Relaxed structures: RuRh3

In RuRh3, every Rh atom was replaced by Cu, Pt or Au. Each began in the structure of RuRh3, and the atoms and the lattice relaxed within its symmetry.

RuRh3 (Cmmm), relaxed in PBEsol (our DFT code):
{"group": "Cmmm", "cell": {"a": 5.34, "b": 7.571, "c": 2.663}, "sites": [["Rh", "2b", 0, 0.5, 0], ["Rh", "4f", 0.25, 0.25, 0.5], ["Ru", "2a", 0, 0, 0]]}

RuRh3 (Cmmm), relaxed in optB86b-vdW (VASP):
{"group": "Cmmm", "cell": {"a": 5.373, "b": 7.617, "c": 2.679}, "sites": [["Rh", "2b", 0, 0.5, 0], ["Rh", "4f", 0.25, 0.25, 0.5], ["Ru", "2a", 0, 0, 0]]}

RuRh3 (Cmmm), relaxed in BEEF-vdW (VASP):
{"group": "Cmmm", "cell": {"a": 5.434, "b": 7.705, "c": 2.71}, "sites": [["Rh", "2b", 0, 0.5, 0], ["Rh", "4f", 0.25, 0.25, 0.5], ["Ru", "2a", 0, 0, 0]]}

RuRh3 (Cmmm), relaxed in TPSS (VASP):
{"group": "Cmmm", "cell": {"a": 5.378, "b": 7.627, "c": 2.683}, "sites": [["Rh", "2b", 0, 0.5, 0], ["Rh", "4f", 0.25, 0.25, 0.5], ["Ru", "2a", 0, 0, 0]]}

RuRh3 (Cmmm), relaxed in HSE06 (our DFT code):
{"group": "Cmmm", "cell": {"a": 5.319, "b": 7.576, "c": 2.661}, "sites": [["Rh", "2b", 0, 0.5, 0], ["Rh", "4f", 0.25, 0.25, 0.5], ["Ru", "2a", 0, 0, 0]]}

RuRh3 (Cmmm), relaxed in vdW-DF2 (SIESTA):
{"group": "Cmmm", "cell": {"a": 5.576, "b": 7.909, "c": 2.782}, "sites": [["Rh", "2b", 0, 0.5, 0], ["Rh", "4f", 0.25, 0.25, 0.5], ["Ru", "2a", 0, 0, 0]]}

RuCu3 (Cmmm), relaxed in r2SCAN (our DFT code):
{"group": "Cmmm", "cell": {"a": 5.238, "b": 7.525, "c": 2.468}, "sites": [["Cu", "2b", 0, 0.5, 0], ["Cu", "4f", 0.25, 0.25, 0.5], ["Ru", "2a", 0, 0, 0]]}

RuCu3 (Cmmm), relaxed in optB86b-vdW (VASP):
{"group": "Cmmm", "cell": {"a": 5.261, "b": 7.544, "c": 2.481}, "sites": [["Cu", "2b", 0, 0.5, 0], ["Cu", "4f", 0.25, 0.25, 0.5], ["Ru", "2a", 0, 0, 0]]}

RuCu3 (Cmmm), relaxed in BEEF-vdW (VASP):
{"group": "Cmmm", "cell": {"a": 5.336, "b": 7.673, "c": 2.509}, "sites": [["Cu", "2b", 0, 0.5, 0], ["Cu", "4f", 0.25, 0.25, 0.5], ["Ru", "2a", 0, 0, 0]]}

RuCu3 (Cmmm), relaxed in TPSS (VASP):
{"group": "Cmmm", "cell": {"a": 5.234, "b": 7.5, "c": 2.482}, "sites": [["Cu", "2b", 0, 0.5, 0], ["Cu", "4f", 0.25, 0.25, 0.5], ["Ru", "2a", 0, 0, 0]]}

RuCu3 (Cmmm), relaxed in HSE06 (our DFT code):
{"group": "Cmmm", "cell": {"a": 5.278, "b": 7.706, "c": 2.435}, "sites": [["Cu", "2b", 0, 0.5, 0], ["Cu", "4f", 0.25, 0.25, 0.5], ["Ru", "2a", 0, 0, 0]]}

RuCu3 (Cmmm), relaxed in vdW-DF2 (SIESTA):
{"group": "Cmmm", "cell": {"a": 5.481, "b": 7.86, "c": 2.554}, "sites": [["Cu", "2b", 0, 0.5, 0], ["Cu", "4f", 0.25, 0.25, 0.5], ["Ru", "2a", 0, 0, 0]]}

RuPt3 (Cmmm), relaxed in r2SCAN (our DFT code):
{"group": "Cmmm", "cell": {"a": 5.508, "b": 7.836, "c": 2.75}, "sites": [["Pt", "2b", 0, 0.5, 0], ["Pt", "4f", 0.25, 0.25, 0.5], ["Ru", "2a", 0, 0, 0]]}

RuPt3 (Cmmm), relaxed in PBEsol (our DFT code):
{"group": "Cmmm", "cell": {"a": 5.478, "b": 7.792, "c": 2.736}, "sites": [["Pt", "2b", 0, 0.5, 0], ["Pt", "4f", 0.25, 0.25, 0.5], ["Ru", "2a", 0, 0, 0]]}

RuPt3 (Cmmm), relaxed in optB86b-vdW (VASP):
{"group": "Cmmm", "cell": {"a": 5.519, "b": 7.849, "c": 2.757}, "sites": [["Pt", "2b", 0, 0.5, 0], ["Pt", "4f", 0.25, 0.25, 0.5], ["Ru", "2a", 0, 0, 0]]}

RuPt3 (Cmmm), relaxed in BEEF-vdW (VASP):
{"group": "Cmmm", "cell": {"a": 5.575, "b": 7.93, "c": 2.786}, "sites": [["Pt", "2b", 0, 0.5, 0], ["Pt", "4f", 0.25, 0.25, 0.5], ["Ru", "2a", 0, 0, 0]]}

RuPt3 (Cmmm), relaxed in TPSS (VASP):
{"group": "Cmmm", "cell": {"a": 5.514, "b": 7.846, "c": 2.755}, "sites": [["Pt", "2b", 0, 0.5, 0], ["Pt", "4f", 0.25, 0.25, 0.5], ["Ru", "2a", 0, 0, 0]]}

RuPt3 (Cmmm), relaxed in HSE06 (our DFT code):
{"group": "Cmmm", "cell": {"a": 5.498, "b": 7.79, "c": 2.734}, "sites": [["Pt", "2b", 0, 0.5, 0], ["Pt", "4f", 0.25, 0.25, 0.5], ["Ru", "2a", 0, 0, 0]]}

RuPt3 (Cmmm), relaxed in vdW-DF2 (SIESTA):
{"group": "Cmmm", "cell": {"a": 5.74, "b": 8.158, "c": 2.869}, "sites": [["Pt", "2b", 0, 0.5, 0], ["Pt", "4f", 0.25, 0.25, 0.5], ["Ru", "2a", 0, 0, 0]]}

RuAu3 (Cmmm), unstable to distortion according to a learned potential, relaxed in PBEsol (our DFT code):
{"group": "Cmmm", "cell": {"a": 5.843, "b": 8.104, "c": 2.719}, "sites": [["Au", "2b", 0, 0.5, 0], ["Au", "4f", 0.25, 0.25, 0.5], ["Ru", "2a", 0, 0, 0]]}

RuAu3 (Cmmm), unstable to distortion according to a learned potential, relaxed in optB86b-vdW (VASP):
{"group": "Cmmm", "cell": {"a": 5.896, "b": 8.171, "c": 2.739}, "sites": [["Au", "2b", 0, 0.5, 0], ["Au", "4f", 0.25, 0.25, 0.5], ["Ru", "2a", 0, 0, 0]]}

RuAu3 (Cmmm), unstable to distortion according to a learned potential, relaxed in BEEF-vdW (VASP):
{"group": "Cmmm", "cell": {"a": 6.005, "b": 8.328, "c": 2.777}, "sites": [["Au", "2b", 0, 0.5, 0], ["Au", "4f", 0.25, 0.25, 0.5], ["Ru", "2a", 0, 0, 0]]}

RuAu3 (Cmmm), unstable to distortion according to a learned potential, relaxed in TPSS (VASP):
{"group": "Cmmm", "cell": {"a": 5.876, "b": 8.168, "c": 2.745}, "sites": [["Au", "2b", 0, 0.5, 0], ["Au", "4f", 0.25, 0.25, 0.5], ["Ru", "2a", 0, 0, 0]]}

RuAu3 (Cmmm), unstable to distortion according to a learned potential, relaxed in HSE06 (our DFT code):
{"group": "Cmmm", "cell": {"a": 5.95, "b": 8.143, "c": 2.712}, "sites": [["Au", "2b", 0, 0.5, 0], ["Au", "4f", 0.25, 0.25, 0.5], ["Ru", "2a", 0, 0, 0]]}

RuAu3 (Cmmm), unstable to distortion according to a learned potential, relaxed in vdW-DF2 (SIESTA):
{"group": "Cmmm", "cell": {"a": 6.209, "b": 8.64, "c": 2.861}, "sites": [["Au", "2b", 0, 0.5, 0], ["Au", "4f", 0.25, 0.25, 0.5], ["Ru", "2a", 0, 0, 0]]}

RuAu3 (Cmmm), held on the lattice of RuRh3, relaxed in r2SCAN (our DFT code):
{"group": "Cmmm", "cell": {"a": 5.366, "b": 7.61, "c": 2.675}, "sites": [["Au", "2b", 0, 0.5, 0], ["Au", "4f", 0.25, 0.25, 0.5], ["Ru", "2a", 0, 0, 0]]}

RuAu3 (Cmmm), held on the lattice of RuRh3, relaxed in PBEsol (our DFT code):
{"group": "Cmmm", "cell": {"a": 5.34, "b": 7.571, "c": 2.663}, "sites": [["Au", "2b", 0, 0.5, 0], ["Au", "4f", 0.25, 0.25, 0.5], ["Ru", "2a", 0, 0, 0]]}

RuAu3 (Cmmm), held on the lattice of RuRh3, relaxed in optB86b-vdW (VASP):
{"group": "Cmmm", "cell": {"a": 5.373, "b": 7.618, "c": 2.679}, "sites": [["Au", "2b", 0, 0.5, 0], ["Au", "4f", 0.25, 0.25, 0.5], ["Ru", "2a", 0, 0, 0]]}

RuAu3 (Cmmm), held on the lattice of RuRh3, relaxed in BEEF-vdW (VASP):
{"group": "Cmmm", "cell": {"a": 5.434, "b": 7.705, "c": 2.71}, "sites": [["Au", "2b", 0, 0.5, 0], ["Au", "4f", 0.25, 0.25, 0.5], ["Ru", "2a", 0, 0, 0]]}

RuAu3 (Cmmm), held on the lattice of RuRh3, relaxed in TPSS (VASP):
{"group": "Cmmm", "cell": {"a": 5.378, "b": 7.628, "c": 2.683}, "sites": [["Au", "2b", 0, 0.5, 0], ["Au", "4f", 0.25, 0.25, 0.5], ["Ru", "2a", 0, 0, 0]]}

RuAu3 (Cmmm), held on the lattice of RuRh3, relaxed in HSE06 (our DFT code):
{"group": "Cmmm", "cell": {"a": 5.32, "b": 7.574, "c": 2.661}, "sites": [["Au", "2b", 0, 0.5, 0], ["Au", "4f", 0.25, 0.25, 0.5], ["Ru", "2a", 0, 0, 0]]}

RuAu3 (Cmmm), held on the lattice of RuRh3, relaxed in vdW-DF2 (SIESTA):
{"group": "Cmmm", "cell": {"a": 5.576, "b": 7.909, "c": 2.782}, "sites": [["Au", "2b", 0, 0.5, 0], ["Au", "4f", 0.25, 0.25, 0.5], ["Ru", "2a", 0, 0, 0]]}
